Relaxed structures: Pb5S3Se2

In Pb5S3Se2, every Pb atom was replaced by Zn, Ge, Cd or Sn. Each began in the structure of Pb5S3Se2, and the atoms and the lattice relaxed within its symmetry.

Pb5S3Se2 (R-3m), relaxed in PBEsol (our DFT code):
{"group": "R-3m", "cell": {"a": 4.229, "c": 51.794}, "sites": [["Pb", "3a", 0, 0, 0], ["Pb", "6c", 0, 0, 0.199], ["Pb", "6c", 0, 0, 0.403], ["S", "3b", 0, 0, 0.5], ["S", "6c", 0, 0, 0.1019], ["Se", "6c", 0, 0, 0.2985]]}

Pb5S3Se2 (R-3m), relaxed in PBEsol0 (our DFT code):
{"group": "R-3m", "cell": {"a": 4.228, "c": 51.808}, "sites": [["Pb", "3a", 0, 0, 0], ["Pb", "6c", 0, 0, 0.1991], ["Pb", "6c", 0, 0, 0.4029], ["S", "3b", 0, 0, 0.5], ["S", "6c", 0, 0, 0.1019], ["Se", "6c", 0, 0, 0.2986]]}

Pb5S3Se2 (R-3m), relaxed in WC (SIESTA):
{"group": "R-3m", "cell": {"a": 4.254, "c": 52.034}, "sites": [["Pb", "3a", 0, 0, 0], ["Pb", "6c", 0, 0, 0.199], ["Pb", "6c", 0, 0, 0.4031], ["S", "3b", 0, 0, 0.5], ["S", "6c", 0, 0, 0.102], ["Se", "6c", 0, 0, 0.2985]]}

Zn5S3Se2 (R-3m), unstable to distortion according to a learned potential, relaxed in PBEsol (our DFT code):
{"group": "R-3m", "cell": {"a": 3.606, "c": 44.677}, "sites": [["S", "3b", 0, 0, 0.5], ["S", "6c", 0, 0, 0.1022], ["Se", "6c", 0, 0, 0.2984], ["Zn", "3a", 0, 0, 0], ["Zn", "6c", 0, 0, 0.1985], ["Zn", "6c", 0, 0, 0.4045]]}

Zn5S3Se2 (R-3m), unstable to distortion according to a learned potential, relaxed in r2SCAN (our DFT code):
{"group": "R-3m", "cell": {"a": 3.648, "c": 44.833}, "sites": [["S", "3b", 0, 0, 0.5], ["S", "6c", 0, 0, 0.1021], ["Se", "6c", 0, 0, 0.2984], ["Zn", "3a", 0, 0, 0], ["Zn", "6c", 0, 0, 0.1988], ["Zn", "6c", 0, 0, 0.4036]]}

Zn5S3Se2 (R-3m), unstable to distortion according to a learned potential, relaxed in HSE06 (our DFT code):
{"group": "R-3m", "cell": {"a": 3.662, "c": 44.897}, "sites": [["S", "3b", 0, 0, 0.5], ["S", "6c", 0, 0, 0.1021], ["Se", "6c", 0, 0, 0.2984], ["Zn", "3a", 0, 0, 0], ["Zn", "6c", 0, 0, 0.1989], ["Zn", "6c", 0, 0, 0.4033]]}

Zn5S3Se2 (R-3m), unstable to distortion according to a learned potential, relaxed in WC (SIESTA):
{"group": "R-3m", "cell": {"a": 3.608, "c": 44.528}, "sites": [["S", "3b", 0, 0, 0.5], ["S", "6c", 0, 0, 0.1022], ["Se", "6c", 0, 0, 0.2985], ["Zn", "3a", 0, 0, 0], ["Zn", "6c", 0, 0, 0.1986], ["Zn", "6c", 0, 0, 0.4043]]}

Ge5S3Se2 (R-3m), unstable to distortion according to a learned potential, relaxed in r2SCAN (our DFT code):
{"group": "R-3m", "cell": {"a": 3.88, "c": 47.481}, "sites": [["Ge", "3a", 0, 0, 0], ["Ge", "6c", 0, 0, 0.1989], ["Ge", "6c", 0, 0, 0.4032], ["S", "3b", 0, 0, 0.5], ["S", "6c", 0, 0, 0.1021], ["Se", "6c", 0, 0, 0.2984]]}

Ge5S3Se2 (R-3m), unstable to distortion according to a learned potential, relaxed in PBEsol0 (our DFT code):
{"group": "R-3m", "cell": {"a": 3.839, "c": 46.916}, "sites": [["Ge", "3a", 0, 0, 0], ["Ge", "6c", 0, 0, 0.1989], ["Ge", "6c", 0, 0, 0.4034], ["S", "3b", 0, 0, 0.5], ["S", "6c", 0, 0, 0.1022], ["Se", "6c", 0, 0, 0.2983]]}

Ge5S3Se2 (R-3m), unstable to distortion according to a learned potential, relaxed in HSE06 (our DFT code):
{"group": "R-3m", "cell": {"a": 3.88, "c": 47.496}, "sites": [["Ge", "3a", 0, 0, 0], ["Ge", "6c", 0, 0, 0.199], ["Ge", "6c", 0, 0, 0.4032], ["S", "3b", 0, 0, 0.5], ["S", "6c", 0, 0, 0.1021], ["Se", "6c", 0, 0, 0.2984]]}

Ge5S3Se2 (R-3m), unstable to distortion according to a learned potential, relaxed in WC (SIESTA):
{"group": "R-3m", "cell": {"a": 3.877, "c": 47.493}, "sites": [["Ge", "3a", 0, 0, 0], ["Ge", "6c", 0, 0, 0.1988], ["Ge", "6c", 0, 0, 0.4036], ["S", "3b", 0, 0, 0.5], ["S", "6c", 0, 0, 0.1024], ["Se", "6c", 0, 0, 0.2982]]}

Cd5S3Se2 (R-3m), relaxed in PBEsol (our DFT code):
{"group": "R-3m", "cell": {"a": 3.876, "c": 47.674}, "sites": [["Cd", "3a", 0, 0, 0], ["Cd", "6c", 0, 0, 0.1988], ["Cd", "6c", 0, 0, 0.4035], ["S", "3b", 0, 0, 0.5], ["S", "6c", 0, 0, 0.1022], ["Se", "6c", 0, 0, 0.2984]]}

Cd5S3Se2 (R-3m), relaxed in r2SCAN (our DFT code):
{"group": "R-3m", "cell": {"a": 3.922, "c": 48.036}, "sites": [["Cd", "3a", 0, 0, 0], ["Cd", "6c", 0, 0, 0.199], ["Cd", "6c", 0, 0, 0.403], ["S", "3b", 0, 0, 0.5], ["S", "6c", 0, 0, 0.1021], ["Se", "6c", 0, 0, 0.2984]]}

Cd5S3Se2 (R-3m), relaxed in HSE06 (our DFT code):
{"group": "R-3m", "cell": {"a": 3.922, "c": 48.044}, "sites": [["Cd", "3a", 0, 0, 0], ["Cd", "6c", 0, 0, 0.199], ["Cd", "6c", 0, 0, 0.403], ["S", "3b", 0, 0, 0.5], ["S", "6c", 0, 0, 0.1021], ["Se", "6c", 0, 0, 0.2984]]}

Cd5S3Se2 (R-3m), relaxed in WC (SIESTA):
{"group": "R-3m", "cell": {"a": 3.874, "c": 47.628}, "sites": [["Cd", "3a", 0, 0, 0], ["Cd", "6c", 0, 0, 0.1988], ["Cd", "6c", 0, 0, 0.4036], ["S", "3b", 0, 0, 0.5], ["S", "6c", 0, 0, 0.1022], ["Se", "6c", 0, 0, 0.2984]]}

Sn5S3Se2 (R-3m), relaxed in PBEsol (our DFT code):
{"group": "R-3m", "cell": {"a": 4.12, "c": 50.369}, "sites": [["S", "3b", 0, 0, 0.5], ["S", "6c", 0, 0, 0.1022], ["Se", "6c", 0, 0, 0.2983], ["Sn", "3a", 0, 0, 0], ["Sn", "6c", 0, 0, 0.1989], ["Sn", "6c", 0, 0, 0.4033]]}

Sn5S3Se2 (R-3m), relaxed in r2SCAN (our DFT code):
{"group": "R-3m", "cell": {"a": 4.169, "c": 50.97}, "sites": [["S", "3b", 0, 0, 0.5], ["S", "6c", 0, 0, 0.1021], ["Se", "6c", 0, 0, 0.2984], ["Sn", "3a", 0, 0, 0], ["Sn", "6c", 0, 0, 0.199], ["Sn", "6c", 0, 0, 0.4032]]}

Sn5S3Se2 (R-3m), relaxed in HSE06 (our DFT code):
{"group": "R-3m", "cell": {"a": 4.167, "c": 50.972}, "sites": [["S", "3b", 0, 0, 0.5], ["S", "6c", 0, 0, 0.102], ["Se", "6c", 0, 0, 0.2984], ["Sn", "3a", 0, 0, 0], ["Sn", "6c", 0, 0, 0.199], ["Sn", "6c", 0, 0, 0.4031]]}

Sn5S3Se2 (R-3m), relaxed in WC (SIESTA):
{"group": "R-3m", "cell": {"a": 4.154, "c": 50.713}, "sites": [["S", "3b", 0, 0, 0.5], ["S", "6c", 0, 0, 0.1023], ["Se", "6c", 0, 0, 0.2982], ["Sn", "3a", 0, 0, 0], ["Sn", "6c", 0, 0, 0.1988], ["Sn", "6c", 0, 0, 0.4035]]}

Sn5S3Se2 (R-3m), held on the lattice of Pb5S3Se2, relaxed in PBEsol (our DFT code):
{"group": "R-3m", "cell": {"a": 4.229, "c": 51.794}, "sites": [["S", "3b", 0, 0, 0.5], ["S", "6c", 0, 0, 0.102], ["Se", "6c", 0, 0, 0.2984], ["Sn", "3a", 0, 0, 0], ["Sn", "6c", 0, 0, 0.199], ["Sn", "6c", 0, 0, 0.4031]]}

Sn5S3Se2 (R-3m), held on the lattice of Pb5S3Se2, relaxed in r2SCAN (our DFT code):
{"group": "R-3m", "cell": {"a": 4.281, "c": 52.438}, "sites": [["S", "3b", 0, 0, 0.5], ["S", "6c", 0, 0, 0.1019], ["Se", "6c", 0, 0, 0.2985], ["Sn", "3a", 0, 0, 0], ["Sn", "6c", 0, 0, 0.199], ["Sn", "6c", 0, 0, 0.403]]}

Sn5S3Se2 (R-3m), held on the lattice of Pb5S3Se2, relaxed in HSE06 (our DFT code):
{"group": "R-3m", "cell": {"a": 4.277, "c": 52.396}, "sites": [["S", "3b", 0, 0, 0.5], ["S", "6c", 0, 0, 0.1019], ["Se", "6c", 0, 0, 0.2986], ["Sn", "3a", 0, 0, 0], ["Sn", "6c", 0, 0, 0.1991], ["Sn", "6c", 0, 0, 0.4029]]}

Sn5S3Se2 (R-3m), held on the lattice of Pb5S3Se2, relaxed in WC (SIESTA):
{"group": "R-3m", "cell": {"a": 4.254, "c": 52.042}, "sites": [["S", "3b", 0, 0, 0.5], ["S", "6c", 0, 0, 0.1021], ["Se", "6c", 0, 0, 0.2984], ["Sn", "3a", 0, 0, 0], ["Sn", "6c", 0, 0, 0.1989], ["Sn", "6c", 0, 0, 0.4033]]}
